Relaxed structures: CaCo2O4

In CaCo2O4, every Ca atom was replaced by Mg or Cd. Each began in the structure of CaCo2O4, and the atoms and the lattice relaxed within its symmetry.

CaCo2O4 (Pmmn), relaxed in r2SCAN:
{"group": "Pmmn", "origin": 2, "cell": {"a": 5.651, "b": 10.77, "c": 4.901}, "sites": [["Ca", "2a", 0.25, 0.25, 0.9633], ["Ca", "2b", 0.25, 0.75, 0.6408], ["Co", "4d", 0, 0, 0.5], ["Co", "4e", 0.25, 0.5046, 0.0021], ["O", "4e", 0.25, 0.0881, 0.6701], ["O", "4e", 0.25, 0.5931, 0.3345], ["O", "8g", 0.0024, 0.0954, 0.1656]]}

CaCo2O4 (Pmmn), relaxed in PBE:
{"group": "Pmmn", "origin": 2, "cell": {"a": 5.731, "b": 10.775, "c": 4.969}, "sites": [["Ca", "2a", 0.25, 0.25, 0.9637], ["Ca", "2b", 0.25, 0.75, 0.6409], ["Co", "4d", 0, 0, 0.5], ["Co", "4e", 0.25, 0.505, 0.0021], ["O", "4e", 0.25, 0.0874, 0.6705], ["O", "4e", 0.25, 0.5928, 0.3354], ["O", "8g", 0.0025, 0.0953, 0.1658]]}

CaCo2O4 (Pmmn), relaxed in r2SCAN+rVV10:
{"group": "Pmmn", "origin": 2, "cell": {"a": 5.633, "b": 10.735, "c": 4.887}, "sites": [["Ca", "2a", 0.25, 0.25, 0.9636], ["Ca", "2b", 0.25, 0.75, 0.6412], ["Co", "4d", 0, 0, 0.5], ["Co", "4e", 0.25, 0.5045, 0.0019], ["O", "4e", 0.25, 0.0886, 0.6693], ["O", "4e", 0.25, 0.5935, 0.3338], ["O", "8g", 0.0025, 0.0957, 0.1657]]}

MgCo2O4 (Pmmn), relaxed in r2SCAN:
{"group": "Pmmn", "origin": 2, "cell": {"a": 5.551, "b": 9.93, "c": 4.813}, "sites": [["Co", "4d", 0, 0, 0.5], ["Co", "4e", 0.25, 0.5088, 0.0081], ["Mg", "2a", 0.25, 0.25, 0.9703], ["Mg", "2b", 0.25, 0.75, 0.6453], ["O", "4e", 0.25, 0.0964, 0.6835], ["O", "4e", 0.25, 0.6043, 0.3488], ["O", "8g", 0.0019, 0.1073, 0.166]]}

MgCo2O4 (Pmmn), relaxed in r2SCAN+rVV10:
{"group": "Pmmn", "origin": 2, "cell": {"a": 5.534, "b": 9.9, "c": 4.799}, "sites": [["Co", "4d", 0, 0, 0.5], ["Co", "4e", 0.25, 0.5088, 0.008], ["Mg", "2a", 0.25, 0.25, 0.9706], ["Mg", "2b", 0.25, 0.75, 0.6461], ["O", "4e", 0.25, 0.0969, 0.6831], ["O", "4e", 0.25, 0.6048, 0.3483], ["O", "8g", 0.002, 0.1077, 0.166]]}

CdCo2O4 (Pmmn), relaxed in r2SCAN:
{"group": "Pmmn", "origin": 2, "cell": {"a": 5.619, "b": 10.809, "c": 4.868}, "sites": [["Cd", "2a", 0.25, 0.25, 0.9588], ["Cd", "2b", 0.25, 0.75, 0.6351], ["Co", "4d", 0, 0, 0.5], ["Co", "4e", 0.25, 0.5057, 0.0037], ["O", "4e", 0.25, 0.0882, 0.6744], ["O", "4e", 0.25, 0.5926, 0.3412], ["O", "8g", 0.0005, 0.5959, 0.8333]]}

CdCo2O4 (Pmmn), relaxed in PBE:
{"group": "Pmmn", "origin": 2, "cell": {"a": 5.693, "b": 10.963, "c": 4.926}, "sites": [["Cd", "2a", 0.25, 0.25, 0.957], ["Cd", "2b", 0.25, 0.75, 0.6313], ["Co", "4d", 0, 0, 0.5], ["Co", "4e", 0.25, 0.5058, 0.0038], ["O", "4e", 0.25, 0.0867, 0.6748], ["O", "4e", 0.25, 0.5908, 0.3427], ["O", "8g", 0.0019, 0.5945, 0.8328]]}

CdCo2O4 (Pmmn), relaxed in r2SCAN+rVV10:
{"group": "Pmmn", "origin": 2, "cell": {"a": 5.598, "b": 10.77, "c": 4.853}, "sites": [["Cd", "2a", 0.25, 0.25, 0.9594], ["Cd", "2b", 0.25, 0.75, 0.636], ["Co", "4d", 0, 0, 0.5], ["Co", "4e", 0.25, 0.5056, 0.0035], ["O", "4e", 0.25, 0.0887, 0.6736], ["O", "4e", 0.25, 0.5931, 0.3404], ["O", "8g", 0.0004, 0.5963, 0.8333]]}
